Trigonal SnAl2 from first principles

SnAl2 was built from GaAl2 (P-3m1; itself made from Al by substitution) by replacing Ga by Sn.

Structure relaxed by PBE in the program VASP. Relaxed separately: the machine-learned potential PET-MAD-S 1.6 and PBE+D3(BJ) (GPAW).

Computing times, on virtual CPUs of a shared server
Method | k-points | One run
PBE (VASP) | 16×16×6 | not given
PBE+D3(BJ) (GPAW) | 16×16×6 | 77 s on 2 CPUs
SCAN (GPAW) | 16×16×6 | 4.7 min on 2 CPUs
PET-MAD-S 1.6 | n/a | under 1 s on 1 CPU
One run is the wall time to compute the 3-atom cell from scratch, at fixed geometry with those k-points, plus any analysis of its bands, orbitals and charges, which differs between methods.

A machine-learned potential finds that this structure, once disturbed, distorts and gains at least 84 meV per atom. The density of states is a broadened average over interpolated bands, and can be 20% or more from the value at the Fermi level itself. PBE: This metal's shear constants change too much with the k-mesh or smearing to give. The Fermi velocity is from interpolated bands, which at times puts it 10 to 20% too low.

The crystal is trigonal, P-3m1 (No. 164), with a = 3.182 Å, c = 7.159 Å. Its sites are Al 2d (1/3, 2/3, 0.352); Sn 1a (0, 0, 0).

Property | Method and value
Formation energy (eV/atom) | PBE gives 0.180, PET-MAD-S 1.6 gives 0.249, PBE+D3(BJ) gives 0.164
Volume per atom (Å³) | PBE gives 20.92, PET-MAD-S 1.6 gives 19.88, PBE+D3(BJ) gives 19.93
Bulk modulus (GPa) | PBE gives 56, PET-MAD-S 1.6 gives 63
Density of states at E_F (states/eV per atom) | PBE gives 0.49, PBE+D3(BJ) gives 0.47
Highest phonon at Γ (cm⁻¹) | PBE gives 272, PET-MAD-S 1.6 gives 295, PBE+D3(BJ) gives 293
Mean Fermi velocity (10⁵ m/s) | PBE gives 13.4, PBE+D3(BJ) gives 13.7

It has no band gap in PBE, and the states at the Fermi level are mainly Sn p, Al p and Al s.

At 0 K, PET-MAD-S 1.6 finds it unstable, with imaginary vibration in a supercell of 48 atoms (down to 60i cm⁻¹). In PBE it is unstable against its elements.